Relaxed structures: Hf3ZrC2N2

One point defect at a time was put into Hf3ZrC2N2: Zr vacancy; Hf vacancy (next to 2 C and 4 N). The perfect cell has 32 atoms. Its lattice was held, and the atoms relaxed.

A neutral Zr vacancy in Hf3ZrC2N2 (I4/mmm), 32-atom cell, relaxed in r2SCAN (VASP):
{"group": "I4/mmm", "cell": {"a": 6.496, "c": 18.354}, "sites": [["C", "4e", 0, 0, 0.1308], ["C", "4e", 0, 0, 0.3742], ["C", "8g", 0, 0.5, 0.123], ["Hf", "4c", 0, 0.5, 0], ["Hf", "4e", 0, 0, 0.2511], ["Hf", "16m", 0.2456, 0.2456, 0.1212], ["N", "8f", 0.25, 0.25, 0.25], ["N", "8h", 0.2397, 0.2397, 0.5], ["Zr", "2b", 0, 0, 0.5], ["Zr", "4d", 0, 0.5, 0.25]]}

A neutral Zr vacancy in Hf3ZrC2N2 (I4/mmm), 32-atom cell, relaxed in PBEsol (VASP):
{"group": "I4/mmm", "cell": {"a": 6.457, "c": 18.245}, "sites": [["C", "4e", 0, 0, 0.13], ["C", "4e", 0, 0, 0.3743], ["C", "8g", 0, 0.5, 0.1234], ["Hf", "4c", 0, 0.5, 0], ["Hf", "4e", 0, 0, 0.251], ["Hf", "16m", 0.2461, 0.2461, 0.1215], ["N", "8f", 0.25, 0.25, 0.25], ["N", "8h", 0.2405, 0.2405, 0.5], ["Zr", "2b", 0, 0, 0.5], ["Zr", "4d", 0, 0.5, 0.25]]}

A neutral Hf vacancy (next to 2 C and 4 N) in Hf3ZrC2N2 (I4/mmm), 32-atom cell, relaxed in r2SCAN (VASP):
{"group": "I4/mmm", "cell": {"a": 6.496, "c": 18.354}, "sites": [["C", "4e", 0, 0, 0.1243], ["C", "4e", 0, 0, 0.3707], ["C", "8g", 0, 0.5, 0.1254], ["Hf", "2a", 0, 0, 0], ["Hf", "4d", 0, 0.5, 0.25], ["Hf", "16m", 0.246, 0.246, 0.3788], ["N", "8f", 0.25, 0.25, 0.25], ["N", "8h", 0.237, 0.237, 0], ["Zr", "4c", 0, 0.5, 0], ["Zr", "4e", 0, 0, 0.2489]]}

A neutral Hf vacancy (next to 2 C and 4 N) in Hf3ZrC2N2 (I4/mmm), 32-atom cell, relaxed in PBEsol (VASP):
{"group": "I4/mmm", "cell": {"a": 6.457, "c": 18.245}, "sites": [["C", "4e", 0, 0, 0.1245], ["C", "4e", 0, 0, 0.3712], ["C", "8g", 0, 0.5, 0.1253], ["Hf", "2a", 0, 0, 0], ["Hf", "4d", 0, 0.5, 0.25], ["Hf", "16m", 0.2464, 0.2464, 0.3784], ["N", "8f", 0.25, 0.25, 0.25], ["N", "8h", 0.238, 0.238, 0], ["Zr", "4c", 0, 0.5, 0], ["Zr", "4e", 0, 0, 0.249]]}
